Relaxed structures: CoNiGeSi

A uniaxial stress strained CoNiGeSi along [001]. Positive strain is tensile. Indices refer to the conventional cell of the ordered crystal (Pm). The atoms and the rest of the lattice relaxed, so that the only stress is the imposed one.

CoNiGeSi (Pm), relaxed in PBEsol (VASP):
{"group": "Pm", "cell": {"a": 5.243, "b": 3.208, "c": 5.835, "beta": 90.27}, "sites": [["Co", "1a", 0.5027, 0, 0.3087], ["Co", "1b", 0.494, 0.5, 0.6967], ["Ge", "1b", 0.3202, 0.5, 0.0739], ["Ge", "1b", 0.8065, 0.5, 0.4246], ["Ni", "1a", 0.0032, 0, 0.1891], ["Ni", "1b", 0.9921, 0.5, 0.8041], ["Si", "1a", 0.2009, 0, 0.5783], ["Si", "1a", 0.6804, 0, 0.9247]]}

CoNiGeSi (Pm), relaxed in PBE (SIESTA):
{"group": "Pm", "cell": {"a": 5.364, "b": 3.212, "c": 5.937, "beta": 90.29}, "sites": [["Co", "1a", 0.5011, 0, 0.3103], ["Co", "1b", 0.4943, 0.5, 0.6971], ["Ge", "1b", 0.3199, 0.5, 0.0721], ["Ge", "1b", 0.8075, 0.5, 0.426], ["Ni", "1a", 0.0025, 0, 0.1873], ["Ni", "1b", 0.9924, 0.5, 0.8041], ["Si", "1a", 0.2003, 0, 0.5769], ["Si", "1a", 0.6818, 0, 0.9263]]}

CoNiGeSi (Pm), -1% uniaxial strain along [001], relaxed in PBEsol (VASP) (doubtful):
{"group": "Pm", "cell": {"a": 5.224, "b": 3.246, "c": 5.777, "beta": 90.26}, "sites": [["Co", "1a", 0.5035, 0, 0.3091], ["Co", "1b", 0.4933, 0.5, 0.6962], ["Ge", "1b", 0.321, 0.5, 0.0764], ["Ge", "1b", 0.8068, 0.5, 0.4219], ["Ni", "1a", 0.0041, 0, 0.1888], ["Ni", "1b", 0.9915, 0.5, 0.8043], ["Si", "1a", 0.2006, 0, 0.5807], ["Si", "1a", 0.6792, 0, 0.9226]]}

CoNiGeSi (Pm), -1% uniaxial strain along [001], relaxed in PBE (SIESTA):
{"group": "Pm", "cell": {"a": 5.341, "b": 3.254, "c": 5.878, "beta": 90.27}, "sites": [["Co", "1a", 0.5022, 0, 0.3104], ["Co", "1b", 0.4937, 0.5, 0.6965], ["Ge", "1b", 0.3203, 0.5, 0.0749], ["Ge", "1b", 0.8081, 0.5, 0.4232], ["Ni", "1a", 0.0032, 0, 0.187], ["Ni", "1b", 0.992, 0.5, 0.8043], ["Si", "1a", 0.2002, 0, 0.5794], ["Si", "1a", 0.6804, 0, 0.9243]]}

CoNiGeSi (Pm), +1% uniaxial strain along [001], relaxed in PBEsol (VASP):
{"group": "Pm", "cell": {"a": 5.255, "b": 3.175, "c": 5.894, "beta": 90.28}, "sites": [["Co", "1a", 0.5019, 0, 0.3083], ["Co", "1b", 0.4945, 0.5, 0.6972], ["Ge", "1b", 0.3195, 0.5, 0.0718], ["Ge", "1b", 0.8063, 0.5, 0.4269], ["Ni", "1a", 0.0024, 0, 0.1895], ["Ni", "1b", 0.9927, 0.5, 0.8036], ["Si", "1a", 0.2012, 0, 0.5762], ["Si", "1a", 0.6815, 0, 0.9265]]}

CoNiGeSi (Pm), +1% uniaxial strain along [001], relaxed in PBE (SIESTA):
{"group": "Pm", "cell": {"a": 5.361, "b": 3.192, "c": 5.997, "beta": 90.29}, "sites": [["Co", "1a", 0.5003, 0, 0.3097], ["Co", "1b", 0.4949, 0.5, 0.6979], ["Ge", "1b", 0.3193, 0.5, 0.0707], ["Ge", "1b", 0.8072, 0.5, 0.4277], ["Ni", "1a", 0.0017, 0, 0.1877], ["Ni", "1b", 0.9931, 0.5, 0.8034], ["Si", "1a", 0.2009, 0, 0.5757], ["Si", "1a", 0.6827, 0, 0.9273]]}

CoNiGeSi (Pm), +2% uniaxial strain along [001], relaxed in PBEsol (VASP):
{"group": "Pm", "cell": {"a": 5.258, "b": 3.151, "c": 5.952, "beta": 90.28}, "sites": [["Co", "1a", 0.5011, 0, 0.3077], ["Co", "1b", 0.4951, 0.5, 0.6979], ["Ge", "1b", 0.3187, 0.5, 0.0702], ["Ge", "1b", 0.8059, 0.5, 0.4286], ["Ni", "1a", 0.0016, 0, 0.1901], ["Ni", "1b", 0.9933, 0.5, 0.8029], ["Si", "1a", 0.2016, 0, 0.5747], ["Si", "1a", 0.6826, 0, 0.9277]]}

CoNiGeSi (Pm), +2% uniaxial strain along [001], relaxed in PBE (SIESTA):
{"group": "Pm", "cell": {"a": 5.377, "b": 3.158, "c": 6.056, "beta": 90.3}, "sites": [["Co", "1a", 0.4995, 0, 0.3092], ["Co", "1b", 0.4956, 0.5, 0.6983], ["Ge", "1b", 0.3186, 0.5, 0.0687], ["Ge", "1b", 0.8069, 0.5, 0.4301], ["Ni", "1a", 0.0006, 0, 0.1879], ["Ni", "1b", 0.9937, 0.5, 0.8032], ["Si", "1a", 0.2013, 0, 0.5737], ["Si", "1a", 0.6838, 0, 0.9288]]}

CoNiGeSi (Pm), +2% uniaxial strain along [001], other dimensions held, relaxed in PBEsol (VASP):
{"group": "Pm", "cell": {"a": 5.244, "b": 3.208, "c": 5.952, "beta": 90.27}, "sites": [["Co", "1a", 0.5012, 0, 0.307], ["Co", "1b", 0.4951, 0.5, 0.6986], ["Ge", "1b", 0.3188, 0.5, 0.0722], ["Ge", "1b", 0.805, 0.5, 0.4264], ["Ni", "1a", 0.0017, 0, 0.1911], ["Ni", "1b", 0.9933, 0.5, 0.8018], ["Si", "1a", 0.2026, 0, 0.5769], ["Si", "1a", 0.6822, 0, 0.926]]}

CoNiGeSi (Pm), +2% uniaxial strain along [001], other dimensions held, relaxed in PBE (SIESTA):
{"group": "Pm", "cell": {"a": 5.364, "b": 3.212, "c": 6.056, "beta": 90.3}, "sites": [["Co", "1a", 0.4995, 0, 0.3086], ["Co", "1b", 0.4956, 0.5, 0.6989], ["Ge", "1b", 0.319, 0.5, 0.0708], ["Ge", "1b", 0.806, 0.5, 0.428], ["Ni", "1a", 0.0003, 0, 0.1891], ["Ni", "1b", 0.9938, 0.5, 0.8018], ["Si", "1a", 0.2021, 0, 0.5757], ["Si", "1a", 0.6837, 0, 0.9271]]}
